Relaxed structures: V2CoGa

One point defect at a time was put into V2CoGa: Ga vacancy; Co-on-Ga antisite. The perfect cell has 32 atoms. Its lattice was held, and the atoms relaxed.

V2CoGa (P4/mmm), relaxed in SOGGA11 (VASP):
{"group": "P4/mmm", "cell": {"a": 3.652, "c": 4.017}, "sites": [["Co", "1a", 0, 0, 0], ["Ga", "1c", 0.5, 0.5, 0], ["V", "2e", 0, 0.5, 0.5]]}

V2CoGa (P4/mmm), relaxed in r2SCAN+rVV10 (our DFT code):
{"group": "P4/mmm", "cell": {"a": 3.541, "c": 3.93}, "sites": [["Co", "1a", 0, 0, 0], ["Ga", "1c", 0.5, 0.5, 0], ["V", "2e", 0, 0.5, 0.5]]}

A neutral Ga vacancy in V2CoGa (P4/mmm), 32-atom cell, relaxed in r2SCAN (our DFT code):
{"group": "I4/mmm", "cell": {"a": 10.043, "c": 7.881}, "sites": [["Co", "8i", 0, 0.2525, 0], ["Co", "8j", 0, 0.2477, 0.5], ["Ga", "2b", 0, 0, 0.5], ["Ga", "4c", 0, 0.5, 0], ["Ga", "8h", 0.2454, 0.2454, 0.5], ["V", "16k", 0.1259, 0.3741, 0.25], ["V", "16m", 0.1226, 0.1226, 0.2348]]}

A neutral Ga vacancy in V2CoGa (P4/mmm), 32-atom cell, relaxed in PBEsol (our DFT code):
{"group": "I4/mmm", "cell": {"a": 9.954, "c": 7.893}, "sites": [["Co", "8i", 0, 0.2503, 0], ["Co", "8j", 0, 0.248, 0.5], ["Ga", "2b", 0, 0, 0.5], ["Ga", "4c", 0, 0.5, 0], ["Ga", "8h", 0.2463, 0.2463, 0.5], ["V", "16k", 0.1259, 0.3741, 0.25], ["V", "16m", 0.1226, 0.1226, 0.2369]]}

A neutral Ga vacancy in V2CoGa (P4/mmm), 32-atom cell, relaxed in SOGGA11 (VASP):
{"group": "I4/mmm", "cell": {"a": 10.329, "c": 8.034}, "sites": [["Co", "8i", 0, 0.2533, 0], ["Co", "8j", 0, 0.2476, 0.5], ["Ga", "2b", 0, 0, 0.5], ["Ga", "4c", 0, 0.5, 0], ["Ga", "8h", 0.2452, 0.2452, 0.5], ["V", "16k", 0.1259, 0.3741, 0.25], ["V", "16m", 0.1225, 0.1225, 0.2344]]}

A neutral Ga vacancy in V2CoGa (P4/mmm), 32-atom cell, relaxed in r2SCAN+rVV10 (our DFT code):
{"group": "I4/mmm", "cell": {"a": 10.015, "c": 7.86}, "sites": [["Co", "8i", 0, 0.2524, 0], ["Co", "8j", 0, 0.2476, 0.5], ["Ga", "2b", 0, 0, 0.5], ["Ga", "4c", 0, 0.5, 0], ["Ga", "8h", 0.2453, 0.2453, 0.5], ["V", "16k", 0.1259, 0.3741, 0.25], ["V", "16m", 0.1225, 0.1225, 0.2347]]}

A neutral Co-on-Ga antisite in V2CoGa (P4/mmm), 32-atom cell, relaxed in r2SCAN (our DFT code):
{"group": "I4/mmm", "cell": {"a": 10.043, "c": 7.881}, "sites": [["Co", "2a", 0, 0, 0], ["Co", "8i", 0, 0.2513, 0], ["Co", "8j", 0, 0.248, 0.5], ["Ga", "2b", 0, 0, 0.5], ["Ga", "4c", 0, 0.5, 0], ["Ga", "8h", 0.2465, 0.2465, 0.5], ["V", "16k", 0.1254, 0.3746, 0.25], ["V", "16m", 0.1231, 0.1231, 0.2395]]}

A neutral Co-on-Ga antisite in V2CoGa (P4/mmm), 32-atom cell, relaxed in PBEsol (our DFT code):
{"group": "I4/mmm", "cell": {"a": 9.954, "c": 7.893}, "sites": [["Co", "2a", 0, 0, 0], ["Co", "8i", 0, 0.2511, 0], ["Co", "8j", 0, 0.2483, 0.5], ["Ga", "2b", 0, 0, 0.5], ["Ga", "4c", 0, 0.5, 0], ["Ga", "8h", 0.247, 0.247, 0.5], ["V", "16k", 0.1253, 0.3747, 0.25], ["V", "16m", 0.1231, 0.1231, 0.2403]]}

A neutral Co-on-Ga antisite in V2CoGa (P4/mmm), 32-atom cell, relaxed in SOGGA11 (VASP):
{"group": "I4/mmm", "cell": {"a": 10.329, "c": 8.034}, "sites": [["Co", "2a", 0, 0, 0], ["Co", "8i", 0, 0.2511, 0], ["Co", "8j", 0, 0.2479, 0.5], ["Ga", "2b", 0, 0, 0.5], ["Ga", "4c", 0, 0.5, 0], ["Ga", "8h", 0.2461, 0.2461, 0.5], ["V", "16k", 0.1254, 0.3746, 0.25], ["V", "16m", 0.1232, 0.1232, 0.2393]]}

A neutral Co-on-Ga antisite in V2CoGa (P4/mmm), 32-atom cell, relaxed in r2SCAN+rVV10 (our DFT code):
{"group": "I4/mmm", "cell": {"a": 10.015, "c": 7.86}, "sites": [["Co", "2a", 0, 0, 0], ["Co", "8i", 0, 0.2513, 0], ["Co", "8j", 0, 0.248, 0.5], ["Ga", "2b", 0, 0, 0.5], ["Ga", "4c", 0, 0.5, 0], ["Ga", "8h", 0.2466, 0.2466, 0.5], ["V", "16k", 0.1254, 0.3746, 0.25], ["V", "16m", 0.1231, 0.1231, 0.2397]]}
